Computed properties of ScBi3O6 (P-3m1)

This crystal was built from ScIn3O6 (P-3m1; itself made from ScGaO3 by substitution) by replacing In by Bi.

We optimised the atoms and lattice with plane-wave PBE in VASP, keeping the symmetry. We then ran the hybrid HSEsol (VASP) on the result. For comparison we relaxed it with the machine-learned potential MACE-MPA-0.

Computing times, on virtual CPUs of a shared server
Method | k-points | One run
PBE (VASP) | 8×8×2 | 2.9 min on 1 CPU
HSEsol (VASP) | 4×4×1 | 4.2 min on 4 CPUs
MACE-MPA-0 | n/a | under 1 s on 1 CPU
One run is the wall time to compute the 10-atom cell from scratch, at fixed geometry with those k-points, plus any analysis of its bands, orbitals and charges, which differs between methods.

A machine-learned potential finds that this structure, once disturbed, distorts and gains at least 96 meV per atom. The HSEsol k-mesh misses a band edge, which was reached by a step of 0.18 eV along the PBE bands. Spin-orbit coupling is left out of the properties listed below, though the crystal holds Bi.

data_ScBi3O6
_symmetry_space_group_name_H-M 'P-3m1'
_symmetry_Int_Tables_number 164
_cell_length_a 3.8
_cell_length_b 3.8
_cell_length_c 13.225
_cell_angle_alpha 90
_cell_angle_beta 90
_cell_angle_gamma 120
loop_
_atom_site_label
_atom_site_fract_x
_atom_site_fract_y
_atom_site_fract_z
O1 0.3333 0.6667 0.4137
O2 0 0 0.1835
O3 0.3333 0.6667 0.0563
Sc1 0 0 0
Bi1 0 0 0.5
Bi2 0.3333 0.6667 0.2211

Sc has 8 O at 2.32 to 2.43 Å.

Property | Method and value
Band gap (eV) | PBE gives 1.03, HSEsol gives 1.81
Formation energy (eV/atom) | PBE gives −1.593, MACE-MPA-0 gives −1.765
Volume per atom (Å³) | PBE gives 16.54, MACE-MPA-0 gives 16.68
Harmonic-mean electron mass (m_e) | PBE gives 0.567
Harmonic-mean hole mass (m_e) | PBE gives 1.62

In PBE the gap is indirect; the valence edge is mainly O p; the conduction edge is mainly Bi p. mBJ in the program VASP has no result, as it failed a test of convergence.

At 0 K, MACE-MPA-0 finds it unstable against strain.